Relaxed structures: TiW2NbSi4

One point defect at a time was put into TiW2NbSi4: W vacancy (next to 6 Si, 4 Ti and 2 W); Ti-on-W antisite (next to 4 Nb, 6 Si and 2 W). The perfect cell has 32 atoms. Its lattice was held, and the atoms relaxed.

TiW2NbSi4 (Pmm2), relaxed in r2SCAN (VASP):
{"group": "Pmm2", "cell": {"a": 3.119, "b": 7.945, "c": 4.817}, "sites": [["Nb", "1a", 0, 0, 0.9749], ["Si", "2g", 0, 0.2532, 0.6135], ["Si", "2h", 0.5, 0.2518, 0.1367], ["Ti", "1b", 0, 0.5, 0.976], ["W", "1c", 0.5, 0, 0.4776], ["W", "1d", 0.5, 0.5, 0.477]]}

TiW2NbSi4 (Pmm2), relaxed in PBEsol (VASP):
{"group": "Pmm2", "cell": {"a": 3.08, "b": 7.948, "c": 4.809}, "sites": [["Nb", "1a", 0, 0, 0.9742], ["Si", "2g", 0, 0.2532, 0.6177], ["Si", "2h", 0.5, 0.2523, 0.1344], ["Ti", "1b", 0, 0.5, 0.9754], ["W", "1c", 0.5, 0, 0.4761], ["W", "1d", 0.5, 0.5, 0.4761]]}

A neutral W vacancy (next to 6 Si, 4 Ti and 2 W) in TiW2NbSi4 (Pmm2), 32-atom cell, relaxed in r2SCAN (VASP):
{"group": "Amm2", "cell": {"a": 7.945, "b": 12.476, "c": 9.635}, "sites": [["Nb", "4d", 0, 0.1225, 0.1392], ["Nb", "4d", 0, 0.128, 0.636], ["Si", "4c", 0.254, 0, 0.047], ["Si", "4c", 0.2568, 0, 0.5719], ["Si", "8f", 0.2528, 0.2445, 0.0518], ["Si", "8f", 0.2533, 0.1241, 0.32], ["Si", "8f", 0.2554, 0.1214, 0.8214], ["Ti", "4e", 0.5, 0.1183, 0.1338], ["Ti", "4e", 0.5, 0.1309, 0.6377], ["W", "2a", 0, 0, 0.3922], ["W", "2a", 0, 0, 0.8844], ["W", "2b", 0.5, 0, 0.3886], ["W", "4d", 0, 0.2493, 0.8833], ["W", "4e", 0.5, 0.2471, 0.8826]]}

A neutral W vacancy (next to 6 Si, 4 Ti and 2 W) in TiW2NbSi4 (Pmm2), 32-atom cell, relaxed in PBEsol (VASP):
{"group": "Amm2", "cell": {"a": 7.948, "b": 12.318, "c": 9.617}, "sites": [["Nb", "4d", 0, 0.1229, 0.1396], ["Nb", "4d", 0, 0.1275, 0.6367], ["Si", "4c", 0.2546, 0, 0.05], ["Si", "4c", 0.2564, 0, 0.569], ["Si", "8f", 0.2532, 0.2454, 0.0538], ["Si", "8f", 0.2533, 0.1247, 0.3175], ["Si", "8f", 0.2568, 0.1197, 0.8197], ["Ti", "4e", 0.5, 0.1192, 0.134], ["Ti", "4e", 0.5, 0.1296, 0.6384], ["W", "2a", 0, 0, 0.3921], ["W", "2a", 0, 0, 0.886], ["W", "2b", 0.5, 0, 0.3885], ["W", "4d", 0, 0.249, 0.8842], ["W", "4e", 0.5, 0.247, 0.8835]]}

A neutral Ti-on-W antisite (next to 4 Nb, 6 Si and 2 W) in TiW2NbSi4 (Pmm2), 32-atom cell, relaxed in r2SCAN (VASP):
{"group": "Amm2", "cell": {"a": 7.945, "b": 12.476, "c": 9.635}, "sites": [["Nb", "4d", 0, 0.1244, 0.1369], ["Nb", "4d", 0, 0.126, 0.6365], ["Si", "4c", 0.2503, 0, 0.5622], ["Si", "4c", 0.2533, 0, 0.0586], ["Si", "8f", 0.2511, 0.2485, 0.0562], ["Si", "8f", 0.2528, 0.1241, 0.3188], ["Si", "8f", 0.2557, 0.1293, 0.8167], ["Ti", "2a", 0, 0, 0.8823], ["Ti", "4e", 0.5, 0.1245, 0.1382], ["Ti", "4e", 0.5, 0.1257, 0.6348], ["W", "2a", 0, 0, 0.387], ["W", "2b", 0.5, 0, 0.3879], ["W", "2b", 0.5, 0, 0.8847], ["W", "4d", 0, 0.2491, 0.386], ["W", "4e", 0.5, 0.2494, 0.3866]]}

A neutral Ti-on-W antisite (next to 4 Nb, 6 Si and 2 W) in TiW2NbSi4 (Pmm2), 32-atom cell, relaxed in PBEsol (VASP):
{"group": "Amm2", "cell": {"a": 7.948, "b": 12.318, "c": 9.617}, "sites": [["Nb", "4d", 0, 0.1244, 0.1368], ["Nb", "4d", 0, 0.1259, 0.6372], ["Si", "4c", 0.2509, 0, 0.563], ["Si", "4c", 0.2533, 0, 0.0588], ["Si", "8f", 0.2517, 0.2488, 0.0574], ["Si", "8f", 0.2527, 0.1239, 0.3165], ["Si", "8f", 0.255, 0.1287, 0.8153], ["Ti", "2a", 0, 0, 0.8834], ["Ti", "4e", 0.5, 0.1245, 0.138], ["Ti", "4e", 0.5, 0.1257, 0.6357], ["W", "2a", 0, 0, 0.3878], ["W", "2b", 0.5, 0, 0.3885], ["W", "2b", 0.5, 0, 0.8853], ["W", "4d", 0, 0.2488, 0.3867], ["W", "4e", 0.5, 0.2493, 0.3869]]}
